Crystal record: Hf7ZrC2N2 (C2)

This crystal was built from Ti2N (I41/amd) by making a 1 + 1 superlattice of N and C (001) planes, then replacing Ti by Zr, then replacing 87.5% of the Zr by Hf in an ordered pattern.

Method
The geometry is from r2SCAN (VASP, 520 eV cutoff) under symmetry constraints. Values from PBEsol (VASP) and the machine-learned potential MACE-MPA-0 follow a separate relaxation.

Computing times, on virtual CPUs of a shared Intel Xeon server
Method | k-points | One run
r2SCAN (VASP) | 6×6×5 | not given
r2SCAN (GPAW) | 6×6×5 | 17 min on 8 CPUs
PBEsol (VASP) | 6×6×5 | not given
OFR2 (VASP) | 6×6×5 | not given
MACE-MPA-0 | n/a | under 1 s on 1 CPU
One run is the wall time to compute the 12-atom cell from scratch, at fixed geometry with those k-points, plus any analysis of its bands, orbitals and charges, which differs between methods.

The formation energy's elemental references include diamond-cubic C. The density of states is a broadened average over interpolated bands, and can be 20% or more from the value at the Fermi level itself.

Structure
data_Hf7ZrC2N2
_symmetry_space_group_name_H-M 'C2'
_symmetry_Int_Tables_number 5
_cell_length_a 6.363
_cell_length_b 9.515
_cell_length_c 6.364
_cell_angle_alpha 90
_cell_angle_beta 90.47
_cell_angle_gamma 90
loop_
_atom_site_label
_atom_site_fract_x
_atom_site_fract_y
_atom_site_fract_z
C1 0 0.0002 0.5
C2 0 0.5025 0
N1 0.246 0.7494 0.2537
Hf1 0.2476 0.5148 0.2522
Hf2 0 0.2358 0.5
Hf3 0 0.7365 0
Hf4 0 0.7649 0.5
Zr1 0 0.2632 0
Hf5 0.2491 0.9842 0.2487

Properties
Property | Method and value
Formation energy (eV/atom) | r2SCAN gives −1.089, PBEsol gives −1.038, MACE-MPA-0 gives −0.964
Volume per atom (Å³) | r2SCAN gives 16.05, PBEsol gives 15.76, MACE-MPA-0 gives 16.00
Bulk modulus (GPa) | MACE-MPA-0 gives 165
Density of states within 0.4 eV of E_F (states/eV per atom) | r2SCAN gives 0.40, PBEsol gives 0.48

It has no band gap in r2SCAN, and the states at the Fermi level are mainly Hf d.

Stability
At 0 K, MACE-MPA-0 finds no imaginary vibration at the zone centre. Its r2SCAN energy of mixing from Zr4CN and Hf4CN in the I-4m2 structure is −3 meV/atom.